Monoclinic Al6PAs5 from first principles

The starting structure is that of AlAs (F-43m), with 1/6 of the As replaced by P in one ordered arrangement.

Method
VASP relaxed the cell in r2SCAN, with PBE PAW potentials (Al, P, As), a 450 eV cutoff, Gaussian smearing of 0.02 eV. That geometry also served for the hybrid HSE06@PBE (GPAW). A copy was also relaxed with PBEsol (VASP).

Computing times, on virtual CPUs of a shared server
Method | k-points | One run
r2SCAN (VASP) | 4×6×3 | not given
r2SCAN (GPAW) | 4×6×3 | 2.2 min on 2 CPUs
PBEsol (VASP) | 4×6×3 | not given
rSCAN (GPAW) | 4×6×3 | 2.8 min on 2 CPUs
HSE06@PBE (GPAW) | 2×4×2 | 2.2 min on 2 CPUs
One run is the wall time to compute the 12-atom cell from scratch, at fixed geometry with those k-points, plus any analysis of its bands, orbitals and charges, which differs between methods.

The formation energy's elemental references include orthorhombic P.

Structure
The crystal is monoclinic (Pm). Its primitive cell in POSCAR format:
Al6PAs5
1.0
6.9075 0 -0.0011
0 3.9912 0
-0.0026 0 9.7697
Al P As
6 1 5
Direct
0.9991 0 0.9981
0.3399 0 0.6647
0.6667 0 0.3399
0.5009 0.5 0.0019
0.8268 0.5 0.6624
0.1666 0.5 0.333
0.667 0 0.5838
0.3347 0 0.9164
0.9983 0 0.2497
0.832 0.5 0.9136
0.1664 0.5 0.5835
0.5017 0.5 0.2531

Properties
Property | r2SCAN | HSE06@PBE | PBEsol
Band gap (eV) | 1.70 | 2.01 | 1.23
Formation energy (eV/atom) | −0.648 | n/a | −0.454
Volume per atom (Å³) | 22.45 | n/a | 22.49
Mean static permittivity | n/a | n/a | 11.4
Bulk modulus (GPa) | n/a | n/a | 75

In r2SCAN the gap is indirect; the valence edge is mainly As p; the conduction edge is mainly Al p and As s.

Stability
At 0 K, PBEsol finds no imaginary vibration at the zone centre.